Computed properties of Mg5YAg6 (P2/m)

The starting structure is a calculated one from the Alexandria database (agm006077935).

The geometry is from r2SCAN (our DFT code, 500 eV cutoff) under symmetry constraints. Values from PBEsol (our DFT code) and the machine-learned potential PET-OMAD-S follow a separate relaxation.

Computing times, on virtual CPUs of a shared AMD EPYC server
Method | k-points | One run
r2SCAN (our DFT code) | 7×5×5 | 1.8 min on 1 CPU
r2SCAN (VASP) | 7×5×5 | not given
PBEsol (our DFT code) | 7×5×5 | 73 s on 1 CPU
r2SCAN+SOC (our DFT code) | 7×5×5 | 80 s on 4 CPUs
HSE06 (our DFT code) | 7×5×5 | 77 s on 8 CPUs
PET-OMAD-S | n/a | under 1 s on 1 CPU
One run is the wall time to compute the 12-atom cell from scratch, at fixed geometry with those k-points, plus any analysis of its bands, orbitals and charges, which differs between methods.

The relaxed crystal lies within 0.1 Å of the higher symmetry Cmmm. In a test of crystals so near a higher symmetry, about one in twenty had stopped over 1 meV per atom short of its minimum. The density of states is a broadened average over interpolated bands, and can be 20% or more from the value at the Fermi level itself.

data_Mg5YAg6
_symmetry_space_group_name_H-M 'P2/m'
_symmetry_Int_Tables_number 10
_cell_length_a 4.798
_cell_length_b 6.717
_cell_length_c 7.524
_cell_angle_alpha 90
_cell_angle_beta 108.21
_cell_angle_gamma 90
loop_
_atom_site_label
_atom_site_fract_x
_atom_site_fract_y
_atom_site_fract_z
Mg1 0 0.5 0
Mg2 0.33 0 0.6601
Mg3 0.6612 0.5 0.3214
Y1 0 0 0
Ag1 0.5 0.2623 0
Ag2 0.1736 0.2642 0.3455

Method | Formation energy (eV/atom) | Bulk modulus (GPa) | Density of states within 0.4 eV of E_F (states/eV per atom)
r2SCAN | −0.214 | n/a | 0.33
PBEsol | −0.249 | 72 | 0.34
PET-OMAD-S | −0.242 | 66 | n/a

At 0 K, PBEsol finds no imaginary vibration at the zone centre.